Crystal record: TiFe2CoNi (P4mm)

This crystal was derived from MnFe2CoNi (P4mm; itself made from Fe3Ni2 by substitution) by replacing Mn by Ti.

How was it computed?
We optimised the atoms and lattice with plane-wave PBEsol, keeping the symmetry. We then ran r2SCAN on the result. For comparison we relaxed it with the machine-learned potential PET-OMat-S.

Computing times, on virtual CPUs of a shared Intel Xeon server
Method | k-points | One run
PBEsol | 14×14×2 | 3 min on 2 CPUs
r2SCAN | 14×14×2 | 92 s on 4 CPUs
PET-OMat-S | n/a | under 1 s on 1 CPU
One run is the wall time to compute the 10-atom cell from scratch, at fixed geometry with those k-points, plus any analysis of its bands, orbitals and charges, which differs between methods.

The cell's proportions changed by 44% as it relaxed. Bulk TiFe2CoNi was computed with parallel spins. At its relaxed geometry under PBEsol, one antiparallel start ends within 15 meV per magnetic atom, so the true order is left open.

Where are the atoms?
The crystal is tetragonal (P4mm). Its primitive cell in extended XYZ format, in Å:
10
Lattice="2.8901 0 0 0 2.8901 0 0 0 14.2464" pbc="T T T"
Ti 0 0 12.644
Ti 1.445 1.445 0.244
Fe 0 0 1.714
Fe 0 0 4.384
Fe 0 0 7.058
Fe 0 0 9.741
Co 1.445 1.445 5.716
Co 1.445 1.445 8.431
Ni 1.445 1.445 3.069
Ni 1.445 1.445 11.108

What is known of its stability?
At 0 K, PET-OMat-S finds it unstable, with imaginary vibration in a supercell of 40 atoms (down to 90i cm⁻¹).

What does the calculation predict?
Property | PBEsol | PET-OMat-S | r2SCAN
Formation energy (eV/atom) | −0.031 | −0.054 | n/a
Spin moment per atom (μB) | 1.48 | n/a | 1.61
Volume per atom (Å³) | 11.90 | 12.37 | n/a
Bulk modulus (GPa) | n/a | 147 | n/a

It has no band gap in PBEsol. The hybrid HSE06 in a DFT program has no result, as its electronic state failed the program's own checks. The hybrid HISS in a DFT program has no result, as its electronic state failed the program's own checks.